Relaxed structures: LiInTe2

In LiInTe2, every In atom was replaced by Sc or Bi. Each began in the structure of LiInTe2, and the atoms and the lattice relaxed within its symmetry.

LiBiTe2 (R3m), held on the lattice of LiInTe2, relaxed in PBEsol (GPAW):
{"group": "R3m", "cell": {"a": 4.508, "c": 21.7}, "sites": [["Bi", "3a", 0, 0, 0.2645], ["Li", "3a", 0, 0, 0.7251], ["Te", "3a", 0, 0, 0.4014], ["Te", "3a", 0, 0, 0.859]]}
